Relaxed structures: WB2

The amount of Ga in WB2 was varied, by putting it in place of one B atom (site 1 of 3) in cells of 48 and 12 atoms. In each cell the atoms and the lattice relaxed.

WB2 (P63/mmc), relaxed in LDA (VASP):
{"group": "P6_3/mmc", "cell": {"a": 2.988, "c": 13.897}, "sites": [["B", "2b", 0, 0, 0.25], ["B", "2c", "1/3", "2/3", 0.25], ["B", "4f", "1/3", "2/3", 0.0232], ["W", "4f", "1/3", "2/3", 0.6354]]}

WB2 (P63/mmc), relaxed in r2SCAN+SOC (our DFT code):
{"group": "P6_3/mmc", "cell": {"a": 3.011, "c": 13.95}, "sites": [["B", "2b", 0, 0, 0.25], ["B", "2c", "1/3", "2/3", 0.25], ["B", "4f", "1/3", "2/3", 0.0232], ["W", "4f", "1/3", "2/3", 0.6356]]}

Ga substituting for B (site 1 of 3) in WB2 (P63/mmc), 3.12% Ga, relaxed in r2SCAN (our DFT code):
{"group": "P-6m2", "cell": {"a": 6.074, "c": 14.085}, "sites": [["B", "1b", 0, 0, 0.5], ["B", "1d", "1/3", "2/3", 0.5], ["B", "1e", "2/3", "1/3", 0], ["B", "2h", "1/3", "2/3", 0.2752], ["B", "2i", "2/3", "1/3", 0.2312], ["B", "3j", 0.1819, 0.3637, 0], ["B", "3j", 0.5012, 0.0023, 0], ["B", "3k", 0.0003, 0.5002, 0.5], ["B", "3k", 0.333, 0.1665, 0.5], ["B", "6n", 0.1669, 0.3337, 0.2294], ["B", "6n", 0.3328, 0.1664, 0.2761], ["Ga", "1a", 0, 0, 0], ["W", "2h", "1/3", "2/3", 0.1181], ["W", "2i", "2/3", "1/3", 0.3884], ["W", "6n", 0.167, 0.334, 0.3873], ["W", "6n", 0.3496, 0.1748, 0.1208]]}

Ga substituting for B (site 1 of 3) in WB2 (P63/mmc), 3.12% Ga, relaxed in PBEsol (our DFT code):
{"group": "P-6m2", "cell": {"a": 6.053, "c": 14.058}, "sites": [["B", "1b", 0, 0, 0.5], ["B", "1d", "1/3", "2/3", 0.5], ["B", "1e", "2/3", "1/3", 0], ["B", "2h", "1/3", "2/3", 0.2753], ["B", "2i", "2/3", "1/3", 0.2311], ["B", "3j", 0.182, 0.364, 0], ["B", "3j", 0.5015, 0.0029, 0], ["B", "3k", 0.0003, 0.5002, 0.5], ["B", "3k", 0.333, 0.1665, 0.5], ["B", "6n", 0.1668, 0.3336, 0.2292], ["B", "6n", 0.3328, 0.1664, 0.2762], ["Ga", "1a", 0, 0, 0], ["W", "2h", "1/3", "2/3", 0.118], ["W", "2i", "2/3", "1/3", 0.3883], ["W", "6n", 0.167, 0.334, 0.3873], ["W", "6n", 0.3494, 0.1747, 0.1206]]}

Ga substituting for B (site 1 of 3) in WB2 (P63/mmc), 3.12% Ga, relaxed in r2SCAN+SOC (our DFT code):
{"group": "P-6m2", "cell": {"a": 6.07, "c": 14.091}, "sites": [["B", "1b", 0, 0, 0.5], ["B", "1d", "1/3", "2/3", 0.5], ["B", "1e", "2/3", "1/3", 0], ["B", "2h", "1/3", "2/3", 0.2752], ["B", "2i", "2/3", "1/3", 0.2315], ["B", "3j", 0.182, 0.3639, 0], ["B", "3j", 0.5011, 0.0023, 0], ["B", "3k", 0.0004, 0.5002, 0.5], ["B", "3k", 0.333, 0.1665, 0.5], ["B", "6n", 0.1669, 0.3337, 0.2295], ["B", "6n", 0.3327, 0.1664, 0.2761], ["Ga", "1a", 0, 0, 0], ["W", "2h", "1/3", "2/3", 0.1182], ["W", "2i", "2/3", "1/3", 0.3884], ["W", "6n", 0.167, 0.334, 0.3873], ["W", "6n", 0.3499, 0.1749, 0.121]]}

Ga substituting for B (site 1 of 3) in WB2 (P63/mmc), 3.12% Ga, relaxed in HSE06 (our DFT code):
{"group": "P-6m2", "cell": {"a": 6.063, "c": 14.022}, "sites": [["B", "1b", 0, 0, 0.5], ["B", "1d", "1/3", "2/3", 0.5], ["B", "1e", "2/3", "1/3", 0], ["B", "2h", "1/3", "2/3", 0.2753], ["B", "2i", "2/3", "1/3", 0.2306], ["B", "3j", 0.1819, 0.3638, 0], ["B", "3j", 0.5011, 0.0023, 0], ["B", "3k", 0.0003, 0.5002, 0.5], ["B", "3k", 0.333, 0.1665, 0.5], ["B", "6n", 0.1669, 0.3338, 0.2289], ["B", "6n", 0.333, 0.1665, 0.2764], ["Ga", "1a", 0, 0, 0], ["W", "2h", "1/3", "2/3", 0.1174], ["W", "2i", "2/3", "1/3", 0.3885], ["W", "6n", 0.167, 0.3341, 0.3874], ["W", "6n", 0.3498, 0.1749, 0.1204]]}

Ga substituting for B (site 1 of 3) in WB2 (P63/mmc), 12.5% Ga, relaxed in r2SCAN (our DFT code) (doubtful):
12
Lattice="3.0093 0 0 -1.5047 2.6062 0 0 0 15.5528" pbc="T T T"
W 1.491 0.874 1.398
Ga 2.996 0.005 3.663
B -0.014 1.743 4.882
W 1.491 0.874 6.188
B -0.014 1.743 7.812
B 1.491 0.874 8.411
W -0.014 1.743 10.007
B 2.996 0.005 11.611
B 1.491 0.874 11.601
W -0.014 1.743 13.201
B 1.491 0.874 14.822
B -0.014 1.743 15.434

Ga substituting for B (site 1 of 3) in WB2 (P63/mmc), 12.5% Ga, relaxed in PBEsol (our DFT code):
12
Lattice="2.9968 0 0 -1.4984 2.5953 0 0 0 15.5192" pbc="T T T"
W 1.485 0.87 1.402
Ga 2.983 0.005 3.636
B -0.014 1.735 4.867
W 1.485 0.87 6.179
B -0.014 1.735 7.79
B 1.485 0.87 8.399
W -0.014 1.735 9.988
B 2.983 0.005 11.587
B 1.485 0.87 11.578
W -0.014 1.735 13.175
B 1.485 0.87 14.787
B -0.014 1.735 15.407

Ga substituting for B (site 1 of 3) in WB2 (P63/mmc), 12.5% Ga, relaxed in LDA (VASP):
12
Lattice="2.9844 0 0 -1.4922 2.5845 0 0 0 15.4263" pbc="T T T"
W 1.479 0.867 1.41
Ga 2.971 0.005 3.617
B -0.014 1.728 4.819
W 1.479 0.867 6.129
B -0.014 1.728 7.735
B 1.479 0.867 8.337
W -0.014 1.728 9.923
B 2.971 0.005 11.52
B 1.479 0.867 11.51
W -0.014 1.728 13.106
B 1.479 0.867 14.712
B -0.014 1.728 15.325

Ga substituting for B (site 1 of 3) in WB2 (P63/mmc), 12.5% Ga, relaxed in r2SCAN+SOC (our DFT code):
12
Lattice="3.007 0 0 -1.5035 2.6041 0 0 0 15.5761" pbc="T T T"
W 1.49 0.873 1.394
Ga 2.993 0.005 3.67
B -0.014 1.741 4.898
W 1.49 0.873 6.204
B -0.014 1.741 7.828
B 1.49 0.873 8.426
W -0.014 1.741 10.022
B 2.993 0.005 11.627
B 1.49 0.873 11.617
W -0.014 1.741 13.219
B 1.49 0.873 14.838
B -0.014 1.741 15.451

Ga substituting for B (site 1 of 3) in WB2 (P63/mmc), 12.5% Ga, relaxed in HSE06 (our DFT code):
12
Lattice="3.0002 0 0 -1.5001 2.5983 0 0 0 15.551" pbc="T T T"
W 1.486 0.871 1.379
Ga 2.986 0.005 3.668
B -0.014 1.737 4.9
W 1.486 0.871 6.195
B -0.014 1.737 7.819
B 1.486 0.871 8.417
W -0.014 1.737 10.006
B 2.986 0.005 11.613
B 1.486 0.871 11.597
W -0.014 1.737 13.191
B 1.486 0.871 14.811
B -0.014 1.737 15.422
